Orthorhombic Hf5ZrMnZn5 from first principles

This crystal was derived from Zr6MnZn5 (Immm) by replacing 83.3% of the Zr by Hf in an ordered pattern.

We optimised the atoms and lattice with plane-wave r2SCAN, keeping the symmetry. We then ran the hybrid HSE06 on the result. For comparison we relaxed it with PBEsol and the machine-learned potential SevenNet-0.

Computing times, on virtual CPUs of a shared Intel Xeon server
Method | k-points | One run
r2SCAN | 7×7×7 | 2.9 min on 4 CPUs
PBEsol | 7×7×7 | 4 min on 2 CPUs
r2SCAN+rVV10 | 7×7×7 | 2.7 min on 2 CPUs
HSE06 | 7×7×7 | 3.5 min on 16 CPUs
SevenNet-0 | n/a | under 1 s on 1 CPU
One run is the wall time to compute the 12-atom cell from scratch, at fixed geometry with those k-points, plus any analysis of its bands, orbitals and charges, which differs between methods.

The properties listed below are for a state with no moment on Mn. The formation energy's elemental references include antiferromagnetic fcc Mn. HSE06 tends to make a metal's bands too wide and its moments too large, so a GGA is often nearer to measurement. The density of states is a broadened average over interpolated bands, and can be 20% or more from the value at the Fermi level itself.

The crystal is orthorhombic, Imm2 (No. 44), with a = 4.623 Å, b = 13.818 Å, c = 6.546 Å. Its sites are Mn 2b (0, 1/2, 0.495); Zn 2b (0, 1/2, 0.005), 4d (0, 0.1724, 0.998), 4d (0, 0.1679, 0.502); Hf 2a (0, 0, 0.760), 4d (0, 0.3388, 0.743), 4d (0, 0.3378, 0.256); Zr 2a (0, 0, 0.243).

Property | Method and value
Formation energy (eV/atom) | r2SCAN gives −0.216, PBEsol gives −0.226, SevenNet-0 gives −0.212
Volume per atom (Å³) | r2SCAN gives 17.43, PBEsol gives 17.04, SevenNet-0 gives 17.83
Bulk modulus (GPa) | SevenNet-0 gives 115
Density of states within 0.4 eV of E_F (states/eV per atom) | r2SCAN gives 0.44, HSE06 gives 0.34, PBEsol gives 0.50

It has no band gap in r2SCAN, and the states at the Fermi level are mainly Hf d. It has none in HSE06 either.

At 0 K, SevenNet-0 finds no imaginary vibration in a supercell of 48 atoms.